Relaxed structures: Zr2PdNiCu2In2

In Zr2PdNiCu2In2, every Ni atom was replaced by Ir, Pt or Au. Each began in the structure of Zr2PdNiCu2In2, and the atoms and the lattice relaxed within its symmetry.

Zr2PdNiCu2In2 (P-4m2), relaxed in AM05 (VASP):
{"group": "P-4m2", "cell": {"a": 4.477, "c": 6.432}, "sites": [["Cu", "1b", 0.5, 0.5, 0], ["Cu", "1d", 0, 0, 0.5], ["In", "2g", 0, 0.5, 0.756], ["Ni", "1a", 0, 0, 0], ["Pd", "1c", 0.5, 0.5, 0.5], ["Zr", "2g", 0, 0.5, 0.2397]]}

Zr2PdNiCu2In2 (P-4m2), relaxed in OFR2 (VASP):
{"group": "P-4m2", "cell": {"a": 4.483, "c": 6.445}, "sites": [["Cu", "1b", 0.5, 0.5, 0], ["Cu", "1d", 0, 0, 0.5], ["In", "2g", 0, 0.5, 0.756], ["Ni", "1a", 0, 0, 0], ["Pd", "1c", 0.5, 0.5, 0.5], ["Zr", "2g", 0, 0.5, 0.2395]]}

Zr2PdNiCu2In2 (P-4m2), relaxed in revTPSS (VASP):
{"group": "P-4m2", "cell": {"a": 4.48, "c": 6.434}, "sites": [["Cu", "1b", 0.5, 0.5, 0], ["Cu", "1d", 0, 0, 0.5], ["In", "2g", 0, 0.5, 0.756], ["Ni", "1a", 0, 0, 0], ["Pd", "1c", 0.5, 0.5, 0.5], ["Zr", "2g", 0, 0.5, 0.2394]]}

Zr2PdNiCu2In2 (P-4m2), relaxed in HSE12s (our DFT code):
{"group": "P-4m2", "cell": {"a": 4.535, "c": 6.425}, "sites": [["Cu", "1b", 0.5, 0.5, 0], ["Cu", "1d", 0, 0, 0.5], ["In", "2g", 0, 0.5, 0.7564], ["Ni", "1a", 0, 0, 0], ["Pd", "1c", 0.5, 0.5, 0.5], ["Zr", "2g", 0, 0.5, 0.2404]]}

Zr2PdIrCu2In2 (P-4m2), relaxed in PBEsol (our DFT code):
{"group": "P-4m2", "cell": {"a": 4.549, "c": 6.457}, "sites": [["Cu", "1b", 0.5, 0.5, 0], ["Cu", "1d", 0, 0, 0.5], ["In", "2g", 0, 0.5, 0.7451], ["Ir", "1a", 0, 0, 0], ["Pd", "1c", 0.5, 0.5, 0.5], ["Zr", "2g", 0, 0.5, 0.2421]]}

Zr2PdIrCu2In2 (P-4m2), relaxed in HSE06 (our DFT code):
{"group": "P-4m2", "cell": {"a": 4.572, "c": 6.535}, "sites": [["Cu", "1b", 0.5, 0.5, 0], ["Cu", "1d", 0, 0, 0.5], ["In", "2g", 0, 0.5, 0.7454], ["Ir", "1a", 0, 0, 0], ["Pd", "1c", 0.5, 0.5, 0.5], ["Zr", "2g", 0, 0.5, 0.2392]]}

Zr2PdIrCu2In2 (P-4m2), relaxed in HSE12s (our DFT code):
{"group": "P-4m2", "cell": {"a": 4.572, "c": 6.53}, "sites": [["Cu", "1b", 0.5, 0.5, 0], ["Cu", "1d", 0, 0, 0.5], ["In", "2g", 0, 0.5, 0.7454], ["Ir", "1a", 0, 0, 0], ["Pd", "1c", 0.5, 0.5, 0.5], ["Zr", "2g", 0, 0.5, 0.2387]]}

Zr2PdPtCu2In2 (P-4m2), relaxed in HSE12s (our DFT code):
{"group": "P-4m2", "cell": {"a": 4.609, "c": 6.479}, "sites": [["Cu", "1b", 0.5, 0.5, 0], ["Cu", "1d", 0, 0, 0.5], ["In", "2g", 0, 0.5, 0.7452], ["Pd", "1c", 0.5, 0.5, 0.5], ["Pt", "1a", 0, 0, 0], ["Zr", "2g", 0, 0.5, 0.2456]]}

Zr2PdAuCu2In2 (P-4m2), relaxed in PBEsol (our DFT code):
{"group": "P-4m2", "cell": {"a": 4.578, "c": 6.55}, "sites": [["Au", "1a", 0, 0, 0], ["Cu", "1b", 0.5, 0.5, 0], ["Cu", "1d", 0, 0, 0.5], ["In", "2g", 0, 0.5, 0.7432], ["Pd", "1c", 0.5, 0.5, 0.5], ["Zr", "2g", 0, 0.5, 0.2542]]}

Zr2PdAuCu2In2 (P-4m2), relaxed in AM05 (VASP):
{"group": "P-4m2", "cell": {"a": 4.577, "c": 6.542}, "sites": [["Au", "1a", 0, 0, 0], ["Cu", "1b", 0.5, 0.5, 0], ["Cu", "1d", 0, 0, 0.5], ["In", "2g", 0, 0.5, 0.7434], ["Pd", "1c", 0.5, 0.5, 0.5], ["Zr", "2g", 0, 0.5, 0.2541]]}

Zr2PdAuCu2In2 (P-4m2), relaxed in OFR2 (VASP):
{"group": "P-4m2", "cell": {"a": 4.584, "c": 6.559}, "sites": [["Au", "1a", 0, 0, 0], ["Cu", "1b", 0.5, 0.5, 0], ["Cu", "1d", 0, 0, 0.5], ["In", "2g", 0, 0.5, 0.7432], ["Pd", "1c", 0.5, 0.5, 0.5], ["Zr", "2g", 0, 0.5, 0.254]]}

Zr2PdAuCu2In2 (P-4m2), relaxed in revTPSS (VASP):
{"group": "P-4m2", "cell": {"a": 4.587, "c": 6.536}, "sites": [["Au", "1a", 0, 0, 0], ["Cu", "1b", 0.5, 0.5, 0], ["Cu", "1d", 0, 0, 0.5], ["In", "2g", 0, 0.5, 0.7436], ["Pd", "1c", 0.5, 0.5, 0.5], ["Zr", "2g", 0, 0.5, 0.2542]]}

Zr2PdAuCu2In2 (P-4m2), relaxed in HSE06 (our DFT code):
{"group": "P-4m2", "cell": {"a": 4.63, "c": 6.56}, "sites": [["Au", "1a", 0, 0, 0], ["Cu", "1b", 0.5, 0.5, 0], ["Cu", "1d", 0, 0, 0.5], ["In", "2g", 0, 0.5, 0.7431], ["Pd", "1c", 0.5, 0.5, 0.5], ["Zr", "2g", 0, 0.5, 0.2539]]}

Zr2PdAuCu2In2 (P-4m2), relaxed in HSE12s (our DFT code):
{"group": "P-4m2", "cell": {"a": 4.63, "c": 6.565}, "sites": [["Au", "1a", 0, 0, 0], ["Cu", "1b", 0.5, 0.5, 0], ["Cu", "1d", 0, 0, 0.5], ["In", "2g", 0, 0.5, 0.743], ["Pd", "1c", 0.5, 0.5, 0.5], ["Zr", "2g", 0, 0.5, 0.2541]]}

Zr2PdAuCu2In2 (P-4m2), held on the lattice of Zr2PdNiCu2In2, relaxed in r2SCAN (our DFT code):
{"group": "P-4m2", "cell": {"a": 4.508, "c": 6.477}, "sites": [["Au", "1a", 0, 0, 0], ["Cu", "1b", 0.5, 0.5, 0], ["Cu", "1d", 0, 0, 0.5], ["In", "2g", 0, 0.5, 0.7437], ["Pd", "1c", 0.5, 0.5, 0.5], ["Zr", "2g", 0, 0.5, 0.2543]]}

Zr2PdAuCu2In2 (P-4m2), held on the lattice of Zr2PdNiCu2In2, relaxed in PBEsol (our DFT code):
{"group": "P-4m2", "cell": {"a": 4.477, "c": 6.436}, "sites": [["Au", "1a", 0, 0, 0], ["Cu", "1b", 0.5, 0.5, 0], ["Cu", "1d", 0, 0, 0.5], ["In", "2g", 0, 0.5, 0.7438], ["Pd", "1c", 0.5, 0.5, 0.5], ["Zr", "2g", 0, 0.5, 0.2544]]}

Zr2PdAuCu2In2 (P-4m2), held on the lattice of Zr2PdNiCu2In2, relaxed in HSE06 (our DFT code):
{"group": "P-4m2", "cell": {"a": 4.535, "c": 6.424}, "sites": [["Au", "1a", 0, 0, 0], ["Cu", "1b", 0.5, 0.5, 0], ["Cu", "1d", 0, 0, 0.5], ["In", "2g", 0, 0.5, 0.7438], ["Pd", "1c", 0.5, 0.5, 0.5], ["Zr", "2g", 0, 0.5, 0.254]]}

Zr2PdAuCu2In2 (P-4m2), held on the lattice of Zr2PdNiCu2In2, relaxed in HSE12s (our DFT code):
{"group": "P-4m2", "cell": {"a": 4.535, "c": 6.425}, "sites": [["Au", "1a", 0, 0, 0], ["Cu", "1b", 0.5, 0.5, 0], ["Cu", "1d", 0, 0, 0.5], ["In", "2g", 0, 0.5, 0.7437], ["Pd", "1c", 0.5, 0.5, 0.5], ["Zr", "2g", 0, 0.5, 0.2542]]}
